Hexagonal Co3Ni11As4P3 from first principles

The starting structure is that of Li5Ni9As7 (P-6), with the Ni on one of its sites replaced by Co, Li replaced by Ni, and the As on one of its sites replaced by P.

Method
VASP relaxed the atoms and the lattice in PBE, with PBE PAW potentials (P, Co, Ni_pv, As), a 520 eV cutoff, Gaussian smearing of 0.1 eV and 3×3×8 k-points along the computed cell's own vectors. The spins are collinear and spin–orbit coupling is left out, so no moment has an orbital part. An atom's moment is the part within a sphere round it, so the atoms' moments needn't add up to the cell's.

Computing times, on virtual CPUs of a shared server
Method | k-points | Work | Runs | Total CPU time
PBE (VASP) | 3×3×8 | 1 cell of 21 atoms, relaxed | 4 | 2.5 h
A total includes any relaxation, mostly from another method's geometry, and further runs for band edges, spin states, other properties or references, whose cells and meshes can differ.

A machine-learned potential finds that the relaxed structure, once disturbed, distorts and gains about 5 meV per atom or more. The PBE formation energy is against the pure elements, each relaxed by the same method, and has no fitted corrections. In a test on known compounds, such values lay typically 0.05 eV per atom from measured enthalpies, and over 0.18 in one case of ten. It doesn't show whether the crystal is stable against other compounds.

Structure
The crystal is hexagonal (P-6). Its 21-atom cell in extended XYZ format, in Å:
21
Lattice="9.4071 0 0 -4.7035 8.1467 0 0 0 3.2975" pbc="T T T"
P 2.148 5.014 0
P -0.713 7.5 0
P -1.435 3.779 0
Co 2.62 3.653 1.649
Co 4.933 0.443 1.649
Co 6.557 4.051 1.649
Ni 4.465 4.607 0
Ni 3.185 1.563 0
Ni 6.461 1.977 0
Ni 0 5.431 1.649
Ni 0 0 0
Ni 0.68 3.399 0
Ni 1.42 7.036 0
Ni -2.1 5.858 0
Ni 3.205 6.215 1.649
Ni -2.282 7.815 1.649
Ni -0.924 2.263 1.649
As 5.505 6.175 1.649
As 1.307 1.68 1.649
As 7.298 0.292 1.649
As 4.704 2.716 1.649

Spin moments in μB, in the same order of atoms:
PBE: 0.00 0.00 0.00 0.00 0.00 0.00 0.00 0.00 0.00 0.00 0.00 0.00 0.00 0.00 0.00 0.00 0.00 0.00 0.00 0.00 0.00

Results
Property | Method and value
Net spin moment of the 21-atom cell | PBE gives 0.00 μB
Formation energy | PBE gives −0.321 eV/atom
Volume | PBE gives 12.03 Å³ per atom

In PBE the state given has no atom with a moment of 0.1 μB or more, and no gap or one of under 0.1 eV. Its spins started with sizes of 2.5 μB on Co and 1.5 μB on Ni. The crystal was first relaxed from a start with parallel spins, and two other patterns of signs were then tried at that geometry. Both ended with much the same moments as the first. An order that wasn't tried may lie lower. The relaxation kept the symmetry of the atoms and their starting spins. Any distortions of under 0.02 Å were then averaged out.